YVNi4 (F-43m)

YVNi4 was modelled from YMnNi4 (F-43m) by replacing Mn by V.

VASP relaxed the cell in r2SCAN, with PBE PAW potentials (V_sv, Ni, Y_sv), a 500 eV cutoff, Gaussian smearing of 0.1 eV. A copy was also relaxed with PBEsol (VASP) and the machine-learned potential PET-OMat-S.

Computing times, on virtual CPUs of a shared AMD EPYC server
Method | k-points | One run
r2SCAN (VASP) | 10×10×10 | not given
PBEsol (VASP) | 10×10×10 | not given
r2SCAN+SOC (VASP) | 10×10×10 | not given
rMS-RPBEl (VASP) | 10×10×10 | not given
PET-OMat-S | n/a | under 1 s on 1 CPU
PBEsol+DMFT (w2dynamics) | 16×16×16 | 12 min on 8 CPUs
One run is the wall time to compute the 6-atom cell from scratch, at fixed geometry with those k-points, plus any analysis of its bands, orbitals and charges, which differs between methods. DMFT's k-points and times are for primitive cells, which can have fewer atoms, and one run covers its bands and all the iterations of its loop.

r2SCAN tends to overstate a metal's moments. Bulk YVNi4 was computed with parallel spins. At its relaxed geometry under PBEsol, one antiparallel start ends about 20 meV per magnetic atom lower, so the moment, gap and stability given are not the ground state's. That test may not hold for r2SCAN, which finds much larger moments.

The crystal is cubic (F-43m). Its primitive cell in JSON:
{"lattice_angstrom": [[0.0, 3.4507, 3.4507], [3.4507, 0.0, 3.4507], [3.4507, 3.4507, 0.0]], "species": ["V", "Ni", "Ni", "Ni", "Ni", "Y"], "fractional": [[0.75, 0.75, 0.75], [0.3765, 0.8705, 0.3765], [0.3765, 0.3765, 0.8705], [0.3765, 0.3765, 0.3765], [0.8705, 0.3765, 0.3765], [0.0, 0.0, 0.0]]}

At 0 K, PET-OMat-S finds no imaginary vibration in a supercell of 48 atoms.

Formation energy (eV/atom): r2SCAN gives −0.195, PBEsol gives −0.156, PET-OMat-S gives −0.170
Spin moment per atom (μB): r2SCAN gives 0.43, PBEsol gives 0.39
Volume per atom (Å³): r2SCAN gives 13.70, PBEsol gives 13.28, PET-OMat-S gives 13.82
Bulk modulus (GPa): PET-OMat-S gives 130

It has no band gap in r2SCAN, and the states at the Fermi level are mainly Ni d. r2SCAN in the program GPAW has no result, as it didn't converge within the allowed steps. Dynamical mean-field theory (PBEsol+DMFT in w2dynamics; U = 8.5 eV and J = 0.93 eV on Ni d; U = 4.9 eV and J = 0.64 eV on V d) describes the paramagnet at 600 K. Such results depend on U and J. The paramagnet is a metal whose carriers scatter strongly off the large moments of V, so no mass enhancement is given. It has unscreened d moments of up to 2.8 μB.